Computed properties of InAlGe (P63/mmc)

InAlGe was modelled from InBC (P63/mmc; itself made from LiBC by substitution) by replacing C by Ge, then replacing B by Al.

How was it computed?
Structure relaxed by PBEsol in the program VASP. Relaxed separately: the machine-learned potential PET-OMat-S and PBE (our DFT code).

Computing times, on virtual CPUs of a shared Intel Xeon (Granite Rapids) server
Method | k-points | One run
PBEsol (VASP) | 12×12×4 | not given
PBE (our DFT code) | 12×12×4 | 14 s on 1 CPU
PET-OMat-S | n/a | under 1 s on 1 CPU
One run is the wall time to compute the 6-atom cell from scratch, at fixed geometry with those k-points, plus any analysis of its bands, orbitals and charges, which differs between methods.

The cell's proportions changed by 61% as it relaxed. A machine-learned potential finds that this structure, once disturbed, distorts and gains at least 79 meV per atom. The density of states is a broadened average over interpolated bands, and can be 20% or more from the value at the Fermi level itself.

Where are the atoms?
data_InAlGe
_symmetry_space_group_name_H-M 'P63/mmc'
_symmetry_Int_Tables_number 194
_cell_length_a 4.382
_cell_length_b 4.382
_cell_length_c 7.874
_cell_angle_alpha 90
_cell_angle_beta 90
_cell_angle_gamma 120
loop_
_atom_site_label
_atom_site_fract_x
_atom_site_fract_y
_atom_site_fract_z
Al1 0.3333 0.6667 0.25
Ge1 0.6667 0.3333 0.25
In1 0 0 0

What is known of its stability?
At 0 K, PBEsol in our DFT code finds it unstable, with imaginary vibration at the zone centre (down to 98i cm⁻¹). In PBEsol it is unstable against its elements.

What does the calculation predict?
Property | PBEsol | PET-OMat-S | PBE
Formation energy (eV/atom) | 0.165 | 0.146 | 0.159
Volume per atom (Å³) | 21.82 | 23.66 | 24.31
Bulk modulus (GPa) | n/a | 37 | n/a
Density of states at E_F (states/eV per atom) | 0.45 | n/a | 0.42
Highest phonon at Γ (cm⁻¹) | n/a | 314 | n/a

It has no band gap in PBEsol. r2SCAN+SOC in our DFT code has no result, as it relaxes the crystal to another structure.